Relaxed structures: Nb3Ru

Hydrostatic pressure was applied to Nb3Ru. The atoms and the lattice relaxed at each pressure.

Nb3Ru (Fm-3m), relaxed in AM05 (VASP):
{"group": "Fm-3m", "cell": {"a": 6.396}, "sites": [["Nb", "4a", 0, 0, 0], ["Nb", "8c", 0.25, 0.25, 0.25], ["Ru", "4b", 0, 0, 0.5]]}

Nb3Ru (Fm-3m), relaxed in SCAN (VASP):
{"group": "Fm-3m", "cell": {"a": 6.411}, "sites": [["Nb", "4a", 0, 0, 0], ["Nb", "8c", 0.25, 0.25, 0.25], ["Ru", "4b", 0, 0, 0.5]]}

Nb3Ru (Fm-3m), relaxed in HISS (our DFT code):
{"group": "Fm-3m", "cell": {"a": 6.392}, "sites": [["Nb", "4a", 0, 0, 0], ["Nb", "8c", 0.25, 0.25, 0.25], ["Ru", "4b", 0, 0, 0.5]]}

Nb3Ru (Fm-3m), at 5 GPa, relaxed in r2SCAN (our DFT code):
{"group": "Fm-3m", "cell": {"a": 6.384}, "sites": [["Nb", "4a", 0, 0, 0], ["Nb", "8c", 0.25, 0.25, 0.25], ["Ru", "4b", 0, 0, 0.5]]}

Nb3Ru (Fm-3m), at 5 GPa, relaxed in PBEsol (our DFT code):
{"group": "Fm-3m", "cell": {"a": 6.338}, "sites": [["Nb", "4a", 0, 0, 0], ["Nb", "8c", 0.25, 0.25, 0.25], ["Ru", "4b", 0, 0, 0.5]]}

Nb3Ru (Fm-3m), at 5 GPa, relaxed in AM05 (VASP):
{"group": "Fm-3m", "cell": {"a": 6.351}, "sites": [["Nb", "4a", 0, 0, 0], ["Nb", "8c", 0.25, 0.25, 0.25], ["Ru", "4b", 0, 0, 0.5]]}

Nb3Ru (Fm-3m), at 5 GPa, relaxed in OFR2 (VASP):
{"group": "Fm-3m", "cell": {"a": 6.35}, "sites": [["Nb", "4a", 0, 0, 0], ["Nb", "8c", 0.25, 0.25, 0.25], ["Ru", "4b", 0, 0, 0.5]]}

Nb3Ru (Fm-3m), at 5 GPa, relaxed in SCAN (VASP):
{"group": "Fm-3m", "cell": {"a": 6.365}, "sites": [["Nb", "4a", 0, 0, 0], ["Nb", "8c", 0.25, 0.25, 0.25], ["Ru", "4b", 0, 0, 0.5]]}

Nb3Ru (Fm-3m), at 5 GPa, relaxed in HISS (our DFT code):
{"group": "Fm-3m", "cell": {"a": 6.348}, "sites": [["Nb", "4a", 0, 0, 0], ["Nb", "8c", 0.25, 0.25, 0.25], ["Ru", "4b", 0, 0, 0.5]]}

Nb3Ru (Fm-3m), at 5 GPa, relaxed in HSE06 (our DFT code):
{"group": "Fm-3m", "cell": {"a": 6.354}, "sites": [["Nb", "4a", 0, 0, 0], ["Nb", "8c", 0.25, 0.25, 0.25], ["Ru", "4b", 0, 0, 0.5]]}

Nb3Ru (Fm-3m), at 10 GPa, relaxed in r2SCAN (our DFT code):
{"group": "Fm-3m", "cell": {"a": 6.341}, "sites": [["Nb", "4a", 0, 0, 0], ["Nb", "8c", 0.25, 0.25, 0.25], ["Ru", "4b", 0, 0, 0.5]]}

Nb3Ru (Fm-3m), at 10 GPa, relaxed in PBEsol (our DFT code):
{"group": "Fm-3m", "cell": {"a": 6.296}, "sites": [["Nb", "4a", 0, 0, 0], ["Nb", "8c", 0.25, 0.25, 0.25], ["Ru", "4b", 0, 0, 0.5]]}

Nb3Ru (Fm-3m), at 10 GPa, relaxed in AM05 (VASP):
{"group": "Fm-3m", "cell": {"a": 6.31}, "sites": [["Nb", "4a", 0, 0, 0], ["Nb", "8c", 0.25, 0.25, 0.25], ["Ru", "4b", 0, 0, 0.5]]}

Nb3Ru (Fm-3m), at 10 GPa, relaxed in OFR2 (VASP):
{"group": "Fm-3m", "cell": {"a": 6.308}, "sites": [["Nb", "4a", 0, 0, 0], ["Nb", "8c", 0.25, 0.25, 0.25], ["Ru", "4b", 0, 0, 0.5]]}

Nb3Ru (Fm-3m), at 10 GPa, relaxed in SCAN (VASP):
{"group": "Fm-3m", "cell": {"a": 6.324}, "sites": [["Nb", "4a", 0, 0, 0], ["Nb", "8c", 0.25, 0.25, 0.25], ["Ru", "4b", 0, 0, 0.5]]}

Nb3Ru (Fm-3m), at 10 GPa, relaxed in HISS (our DFT code):
{"group": "Fm-3m", "cell": {"a": 6.309}, "sites": [["Nb", "4a", 0, 0, 0], ["Nb", "8c", 0.25, 0.25, 0.25], ["Ru", "4b", 0, 0, 0.5]]}

Nb3Ru (Fm-3m), at 10 GPa, relaxed in HSE06 (our DFT code):
{"group": "Fm-3m", "cell": {"a": 6.313}, "sites": [["Nb", "4a", 0, 0, 0], ["Nb", "8c", 0.25, 0.25, 0.25], ["Ru", "4b", 0, 0, 0.5]]}

Nb3Ru (Fm-3m), at 15 GPa, relaxed in r2SCAN (our DFT code):
{"group": "Fm-3m", "cell": {"a": 6.301}, "sites": [["Nb", "4a", 0, 0, 0], ["Nb", "8c", 0.25, 0.25, 0.25], ["Ru", "4b", 0, 0, 0.5]]}

Nb3Ru (Fm-3m), at 15 GPa, relaxed in PBEsol (our DFT code):
{"group": "Fm-3m", "cell": {"a": 6.258}, "sites": [["Nb", "4a", 0, 0, 0], ["Nb", "8c", 0.25, 0.25, 0.25], ["Ru", "4b", 0, 0, 0.5]]}

Nb3Ru (Fm-3m), at 15 GPa, relaxed in AM05 (VASP):
{"group": "Fm-3m", "cell": {"a": 6.273}, "sites": [["Nb", "4a", 0, 0, 0], ["Nb", "8c", 0.25, 0.25, 0.25], ["Ru", "4b", 0, 0, 0.5]]}

Nb3Ru (Fm-3m), at 15 GPa, relaxed in OFR2 (VASP):
{"group": "Fm-3m", "cell": {"a": 6.27}, "sites": [["Nb", "4a", 0, 0, 0], ["Nb", "8c", 0.25, 0.25, 0.25], ["Ru", "4b", 0, 0, 0.5]]}

Nb3Ru (Fm-3m), at 15 GPa, relaxed in SCAN (VASP):
{"group": "Fm-3m", "cell": {"a": 6.286}, "sites": [["Nb", "4a", 0, 0, 0], ["Nb", "8c", 0.25, 0.25, 0.25], ["Ru", "4b", 0, 0, 0.5]]}

Nb3Ru (Fm-3m), at 15 GPa, relaxed in HISS (our DFT code):
{"group": "Fm-3m", "cell": {"a": 6.272}, "sites": [["Nb", "4a", 0, 0, 0], ["Nb", "8c", 0.25, 0.25, 0.25], ["Ru", "4b", 0, 0, 0.5]]}

Nb3Ru (Fm-3m), at 15 GPa, relaxed in HSE06 (our DFT code):
{"group": "Fm-3m", "cell": {"a": 6.275}, "sites": [["Nb", "4a", 0, 0, 0], ["Nb", "8c", 0.25, 0.25, 0.25], ["Ru", "4b", 0, 0, 0.5]]}
